Relaxed structures: HfTaSe4

In HfTaSe4, every Hf atom was replaced by Ti, Sn or Pt. Each began in the structure of HfTaSe4, and the atoms and the lattice relaxed within its symmetry.

HfTaSe4 (C2/m), relaxed in r2SCAN+rVV10 (VASP):
{"group": "C2/m", "cell": {"a": 13.96, "b": 3.604, "c": 6.274, "beta": 116.45}, "sites": [["Hf", "2a", 0, 0, 0], ["Se", "4i", 0.1278, 0, 0.7883], ["Se", "4i", 0.1285, 0.5, 0.301], ["Ta", "2d", 0, 0.5, 0.5]]}

HfTaSe4 (C2/m), relaxed in rev-vdW-DF2 (VASP):
{"group": "C2/m", "cell": {"a": 13.859, "b": 3.586, "c": 6.238, "beta": 116.54}, "sites": [["Hf", "2a", 0, 0, 0], ["Se", "4i", 0.131, 0, 0.7914], ["Se", "4i", 0.1318, 0.5, 0.3042], ["Ta", "2d", 0, 0.5, 0.5]]}

SnTaSe4 (C2/m), relaxed in r2SCAN+rVV10 (VASP):
{"group": "C2/m", "cell": {"a": 13.849, "b": 3.677, "c": 6.753, "beta": 118.6}, "sites": [["Se", "4i", 0.1258, 0, 0.7797], ["Se", "4i", 0.127, 0.5, 0.3184], ["Sn", "2a", 0, 0, 0], ["Ta", "2d", 0, 0.5, 0.5]]}

SnTaSe4 (C2/m), relaxed in rev-vdW-DF2 (VASP):
{"group": "C2/m", "cell": {"a": 13.657, "b": 3.673, "c": 6.823, "beta": 119.4}, "sites": [["Se", "4i", 0.1298, 0, 0.7815], ["Se", "4i", 0.1322, 0.5, 0.3282], ["Sn", "2a", 0, 0, 0], ["Ta", "2d", 0, 0.5, 0.5]]}

TiTaSe4 (C2/m), held on the lattice of HfTaSe4, relaxed in r2SCAN+rVV10 (VASP):
{"group": "C2/m", "cell": {"a": 13.962, "b": 3.605, "c": 6.274, "beta": 116.45}, "sites": [["Se", "4i", 0.1226, 0.5, 0.2876], ["Se", "4i", 0.125, 0, 0.7926], ["Ta", "2d", 0, 0.5, 0.5], ["Ti", "2a", 0, 0, 0]]}

TiTaSe4 (started in C2/m), held on the lattice of HfTaSe4, relaxed in rev-vdW-DF2 (VASP):
{"group": "P-1", "cell": {"a": 3.587, "b": 6.237, "c": 7.156, "alpha": 115.61, "beta": 104.5, "gamma": 90.0}, "sites": [["Se", "2i", 0.128, 0.7963, 0.256], ["Se", "2i", 0.3745, 0.7101, 0.7488], ["Ta", "1e", 0.5, 0.5, 0], ["Ti", "1a", 0, 0, 0]]}
